Crystal record: Mo3Rh (P-6m2)

This crystal was modelled from Ru3Rh (P-6m2; itself made from Ru by substitution) by replacing Ru by Mo.

We optimised the atoms and lattice with plane-wave PBEsol, keeping the symmetry. For comparison we relaxed it with the machine-learned potential PET-OMat-S.

Computing times, on virtual CPUs of a shared Intel Xeon (Granite Rapids) server
Method | k-points | One run
PBEsol | 16×16×5 | 40 s on 1 CPU
PET-OMat-S | n/a | under 1 s on 1 CPU
One run is the wall time to compute the 4-atom cell from scratch, at fixed geometry with those k-points, plus any analysis of its bands, orbitals and charges, which differs between methods.

A machine-learned potential finds that this structure, once disturbed, distorts and gains at least 184 meV per atom. The density of states is a broadened average over interpolated bands, and can be 20% or more from the value at the Fermi level itself. The Fermi velocity is from interpolated bands, which at times puts it 10 to 20% too low.

The crystal is hexagonal, P-6m2 (No. 187), with a = 2.739 Å, c = 9.202 Å. Its sites are Mo 1e (2/3, 1/3, 0), 2g (0, 0, 0.262); Rh 1f (2/3, 1/3, 1/2).

Formation energy (eV/atom): PBEsol gives 0.146, PET-OMat-S gives 0.162
Volume per atom (Å³): PBEsol gives 14.95, PET-OMat-S gives 15.44
Density of states at E_F (states/eV per atom): PBEsol gives 0.99
Highest phonon at Γ (cm⁻¹): PBEsol gives 239, PET-OMat-S gives 223
Mean Fermi velocity (10⁵ m/s): PBEsol gives 3.9

It has no band gap in PBEsol, and the states at the Fermi level are mainly Mo d.

At 0 K, PET-OMat-S finds it unstable, with imaginary vibration at the zone centre (down to 67i cm⁻¹). In PBEsol it is unstable against its elements.